Relaxed structures: InGa4Al3N8

One point defect at a time was put into InGa4Al3N8: N vacancy (site 7 of 8); Al vacancy (site 1 of 3); Al vacancy (site 2 of 3). The perfect cell has 48 atoms. Its lattice was held, and the atoms relaxed.

InGa4Al3N8 (P3m1), relaxed in SG4 (VASP):
{"group": "P3m1", "cell": {"a": 3.189, "c": 20.803}, "sites": [["Al", "1b", "1/3", "2/3", 0.4982], ["Al", "1c", "2/3", "1/3", 0.3798], ["Al", "1c", "2/3", "1/3", 0.865], ["Ga", "1b", "1/3", "2/3", 0.2587], ["Ga", "1b", "1/3", "2/3", 0.7441], ["Ga", "1c", "2/3", "1/3", 0.1344], ["Ga", "1c", "2/3", "1/3", 0.6198], ["In", "1b", "1/3", "2/3", 0.9996], ["N", "1b", "1/3", "2/3", 0.1041], ["N", "1b", "1/3", "2/3", 0.3526], ["N", "1b", "1/3", "2/3", 0.5889], ["N", "1b", "1/3", "2/3", 0.838], ["N", "1c", "2/3", "1/3", 0.2281], ["N", "1c", "2/3", "1/3", 0.4705], ["N", "1c", "2/3", "1/3", 0.7134], ["N", "1c", "2/3", "1/3", 0.9549]]}

A neutral N vacancy (site 7 of 8) in InGa4Al3N8 (P3m1), 48-atom cell, relaxed in r2SCAN (VASP):
{"group": "P31m", "cell": {"a": 5.536, "c": 20.854}, "sites": [["Al", "1a", 0, 0, 0.3797], ["Al", "1a", 0, 0, 0.855], ["Al", "2b", "1/3", "2/3", 0.3799], ["Al", "2b", "1/3", "2/3", 0.8679], ["Al", "3c", 0, 0.667, 0.4972], ["Ga", "1a", 0, 0, 0.1354], ["Ga", "1a", 0, 0, 0.6189], ["Ga", "2b", "1/3", "2/3", 0.1342], ["Ga", "2b", "1/3", "2/3", 0.6181], ["Ga", "3c", 0, 0.6634, 0.7428], ["Ga", "3c", 0, 0.6661, 0.259], ["In", "3c", 0, 0.6991, 0.9993], ["N", "1a", 0, 0, 0.2296], ["N", "1a", 0, 0, 0.4707], ["N", "1a", 0, 0, 0.7142], ["N", "2b", "1/3", "2/3", 0.2291], ["N", "2b", "1/3", "2/3", 0.4709], ["N", "2b", "1/3", "2/3", 0.7126], ["N", "2b", "1/3", "2/3", 0.9569], ["N", "3c", 0, 0.6655, 0.8384], ["N", "3c", 0, 0.6659, 0.105], ["N", "3c", 0, 0.6665, 0.3539], ["N", "3c", 0, 0.6673, 0.5883]]}

A neutral N vacancy (site 7 of 8) in InGa4Al3N8 (P3m1), 48-atom cell, relaxed in PBEsol (VASP):
{"group": "P31m", "cell": {"a": 5.532, "c": 20.841}, "sites": [["Al", "1a", 0, 0, 0.1461], ["Al", "1a", 0, 0, 0.6207], ["Al", "2b", "1/3", "2/3", 0.1319], ["Al", "2b", "1/3", "2/3", 0.6205], ["Al", "3c", 0, 0.6671, 0.5026], ["Ga", "1a", 0, 0, 0.3806], ["Ga", "1a", 0, 0, 0.8648], ["Ga", "2b", "1/3", "2/3", 0.3815], ["Ga", "2b", "1/3", "2/3", 0.866], ["Ga", "3c", 0, 0.6629, 0.2571], ["Ga", "3c", 0, 0.6661, 0.7415], ["In", "3c", 0, 0.6991, 0.0003], ["N", "1a", 0, 0, 0.2851], ["N", "1a", 0, 0, 0.5294], ["N", "1a", 0, 0, 0.7708], ["N", "2b", "1/3", "2/3", 0.0424], ["N", "2b", "1/3", "2/3", 0.287], ["N", "2b", "1/3", "2/3", 0.5291], ["N", "2b", "1/3", "2/3", 0.7715], ["N", "3c", 0, 0.6649, 0.1614], ["N", "3c", 0, 0.6662, 0.8952], ["N", "3c", 0, 0.6664, 0.6469], ["N", "3c", 0, 0.6674, 0.411]]}

A neutral N vacancy (site 7 of 8) in InGa4Al3N8 (P3m1), 48-atom cell, relaxed in SG4 (VASP):
{"group": "P31m", "cell": {"a": 5.523, "c": 20.803}, "sites": [["Al", "1a", 0, 0, 0.3794], ["Al", "1a", 0, 0, 0.8547], ["Al", "2b", "1/3", "2/3", 0.3796], ["Al", "2b", "1/3", "2/3", 0.8678], ["Al", "3c", 0, 0.667, 0.4974], ["Ga", "1a", 0, 0, 0.1351], ["Ga", "1a", 0, 0, 0.6193], ["Ga", "2b", "1/3", "2/3", 0.1341], ["Ga", "2b", "1/3", "2/3", 0.6184], ["Ga", "3c", 0, 0.6633, 0.7429], ["Ga", "3c", 0, 0.6662, 0.2587], ["In", "3c", 0, 0.6988, 0.9996], ["N", "1a", 0, 0, 0.2292], ["N", "1a", 0, 0, 0.4707], ["N", "1a", 0, 0, 0.7147], ["N", "2b", "1/3", "2/3", 0.2287], ["N", "2b", "1/3", "2/3", 0.4709], ["N", "2b", "1/3", "2/3", 0.713], ["N", "2b", "1/3", "2/3", 0.9573], ["N", "3c", 0, 0.665, 0.8386], ["N", "3c", 0, 0.666, 0.1048], ["N", "3c", 0, 0.6665, 0.3533], ["N", "3c", 0, 0.6674, 0.5889]]}

A neutral Al vacancy (site 1 of 3) in InGa4Al3N8 (P3m1), 48-atom cell, spin-polarized, relaxed in r2SCAN (VASP):
{"group": "P31m", "cell": {"a": 5.536, "c": 20.854}, "sites": [["Al", "1a", 0, 0, 0.8648], ["Al", "2b", "1/3", "2/3", 0.3823], ["Al", "2b", "1/3", "2/3", 0.8649], ["Al", "3c", 0, 0.6617, 0.499], ["Ga", "1a", 0, 0, 0.1345], ["Ga", "1a", 0, 0, 0.6199], ["Ga", "2b", "1/3", "2/3", 0.1332], ["Ga", "2b", "1/3", "2/3", 0.6207], ["Ga", "3c", 0, 0.6645, 0.258], ["Ga", "3c", 0, 0.667, 0.7444], ["In", "3c", 0, 0.6672, 0.999], ["N", "1a", 0, 0, 0.2289], ["N", "1a", 0, 0, 0.4812], ["N", "1a", 0, 0, 0.7137], ["N", "1a", 0, 0, 0.954], ["N", "2b", "1/3", "2/3", 0.2255], ["N", "2b", "1/3", "2/3", 0.4721], ["N", "2b", "1/3", "2/3", 0.7141], ["N", "2b", "1/3", "2/3", 0.9543], ["N", "3c", 0, 0.612, 0.3488], ["N", "3c", 0, 0.6654, 0.5897], ["N", "3c", 0, 0.6667, 0.8382], ["N", "3c", 0, 0.6679, 0.1026]]}

A neutral Al vacancy (site 1 of 3) in InGa4Al3N8 (P3m1), 48-atom cell, spin-polarized, relaxed in PBEsol (VASP):
{"group": "P31m", "cell": {"a": 5.532, "c": 20.841}, "sites": [["Al", "1a", 0, 0, 0.1358], ["Al", "2b", "1/3", "2/3", 0.1356], ["Al", "2b", "1/3", "2/3", 0.6178], ["Al", "3c", 0, 0.6634, 0.5014], ["Ga", "1a", 0, 0, 0.3806], ["Ga", "1a", 0, 0, 0.8649], ["Ga", "2b", "1/3", "2/3", 0.3797], ["Ga", "2b", "1/3", "2/3", 0.8665], ["Ga", "3c", 0, 0.6643, 0.7414], ["Ga", "3c", 0, 0.6671, 0.2561], ["In", "3c", 0, 0.6673, 0.0004], ["N", "1a", 0, 0, 0.0458], ["N", "1a", 0, 0, 0.2864], ["N", "1a", 0, 0, 0.5185], ["N", "1a", 0, 0, 0.7712], ["N", "2b", "1/3", "2/3", 0.0455], ["N", "2b", "1/3", "2/3", 0.2859], ["N", "2b", "1/3", "2/3", 0.5276], ["N", "2b", "1/3", "2/3", 0.7746], ["N", "3c", 0, 0.6134, 0.6514], ["N", "3c", 0, 0.6652, 0.4098], ["N", "3c", 0, 0.6666, 0.1622], ["N", "3c", 0, 0.6681, 0.8974]]}
